Crystal record: Ti4Mg3 (P6/mmm)

Ti4Mg3 was derived from Ti4Al3 (P6/mmm) by replacing Al by Mg.

Our DFT code relaxed the cell in r2SCAN, with our DFT code's soft PAW datasets, plane waves to 500 eV, Gaussian smearing of 0.1 eV. A copy was also relaxed with the hybrid HSE06 (our DFT code), PBEsol (our DFT code) and the machine-learned potential PET-MAD-S 1.6.

Computing times, on virtual CPUs of a shared AMD EPYC server
Method | k-points | One run
r2SCAN (our DFT code) | 8×8×7 | 26 s on 1 CPU
r2SCAN (VASP) | 8×8×7 | not given
PBEsol (our DFT code) | 8×8×7 | 15 s on 1 CPU
SCAN (VASP) | 8×8×7 | not given
rMS-RPBEl (VASP) | 8×8×7 | not given
HSE06 (our DFT code) | 7×7×6 | 42 s on 4 CPUs
PET-MAD-S 1.6 | n/a | under 1 s on 1 CPU
One run is the wall time to compute the 7-atom cell from scratch, at fixed geometry with those k-points, plus any analysis of its bands, orbitals and charges, which differs between methods.

A machine-learned potential finds that this structure, once disturbed, distorts and gains at least 7 meV per atom. HSE06 tends to make a metal's bands too wide and its moments too large, so a GGA is often nearer to measurement. The density of states is a broadened average over interpolated bands, and can be 20% or more from the value at the Fermi level itself.

The crystal is hexagonal (P6/mmm). Its primitive cell in POSCAR format:
Ti4Mg3
1.0
4.6221 0 -2.6686
-4.6221 0 -2.6686
0 5.3096 0
Mg Ti
3 4
Direct
0.5 0 0.5
0.5 0.5 0.5
0 0.5 0.5
0.3333 0.6667 0
0.6667 0.3333 0
0 0 0.2065
0 0 0.7935

Property | r2SCAN | HSE06 | PBEsol | PET-MAD-S 1.6
Formation energy (eV/atom) | 0.317 | 0.371 | 0.330 | 0.307
Volume per atom (Å³) | 18.71 | 18.49 | 18.30 | 18.56
Bulk modulus (GPa) | n/a | n/a | 79 | 78
Density of states at E_F (states/eV per atom) | 1.35 | 0.96 | 1.47 | n/a
Shear modulus (GPa) | n/a | n/a | 28 | 27
Debye temperature from elasticity (K) | n/a | n/a | 362 | 355

It has no band gap in r2SCAN, and the states at the Fermi level are mainly Ti d. It has none in HSE06 either.

At 0 K, r2SCAN finds no imaginary vibration at the zone centre, though HSE06 finds it unstable, with imaginary vibration at the zone centre (down to 144i cm⁻¹). In r2SCAN it is unstable against its elements.